Crystal record: Lu2TiO5 (C2/c)

The starting structure is a calculated one from the Alexandria database (agm005235450).

HSE06: hybrid DFT (our DFT code), gave the structure
r2SCAN: meta-GGA DFT (our DFT code), relaxed for itself
SevenNet-l3i5: machine-learned potential, relaxed for itself
r2SCAN+rVV10: meta-GGA DFT (our DFT code), relaxed for itself

Computing times, on virtual CPUs of a shared AMD EPYC server
Method | k-points | One run
HSE06 (our DFT code) | 4×4×3 | 85 s on 2 CPUs
r2SCAN (our DFT code) | 6×6×4 | 98 s on 1 CPU
r2SCAN+rVV10 (our DFT code) | 6×6×4 | 70 s on 1 CPU
DD-RSH-CAM (our DFT code) | 3×3×2 | 77 s on 1 CPU
HSE06+BSE (VASP) | 5×5×3 | not given
SevenNet-l3i5 | n/a | under 1 s on 1 CPU
One run is the wall time to compute the 16-atom cell from scratch, at fixed geometry with those k-points, plus any analysis of its bands, orbitals and charges, which differs between methods. One run of DD-RSH-CAM (our DFT code) leaves out the run for its permittivity. Semilocal runs correct the energies, forces and stresses of HSE06 (our DFT code) for a coarse k-mesh, and a single run's time leaves them out. The time of a method with +BSE in its name includes its semilocal bands and screening, but not the run whose gap it borrows.

The HSE06 k-mesh is coarse, which can put its gap about 0.05 eV off.

data_Lu2TiO5
_symmetry_space_group_name_H-M 'C2/c'
_symmetry_Int_Tables_number 15
_cell_length_a 11.438
_cell_length_b 5.198
_cell_length_c 7.402
_cell_angle_alpha 90
_cell_angle_beta 113.83
_cell_angle_gamma 90
loop_
_atom_site_label
_atom_site_fract_x
_atom_site_fract_y
_atom_site_fract_z
O1 0 0.1689 0.25
O2 0.4268 0.1823 0.0417
O3 0.1697 0.147 0.6407
Ti1 0 0 0
Lu1 0.1391 0.4907 0.2544

Lu has 6 O at 2.13 to 2.51 Å; Ti has 6 O at 1.93 to 2.05 Å.

Property | HSE06 | r2SCAN | SevenNet-l3i5 | r2SCAN+rVV10
Band gap (eV) | 4.73 | 3.31 | n/a | 3.32
Formation energy (eV/atom) | −3.484 | −3.640 | −3.424 | −3.698
Volume per atom (Å³) | 12.58 | 12.54 | 12.74 | 12.42
Bulk modulus (GPa) | n/a | n/a | 154 | n/a
Shear modulus (GPa) | n/a | n/a | 64 | n/a
Debye temperature from elasticity (K) | n/a | n/a | 410 | n/a
Highest TO phonon at Γ (cm⁻¹) | 729 | 719 | 685 | n/a

In HSE06 the gap is indirect. The hybrid DD-RSH-CAM in our DFT code disagrees on the band gap, giving 6.22 eV.

At 0 K, HSE06 finds it unstable, with imaginary vibration at the zone centre (down to 138i cm⁻¹).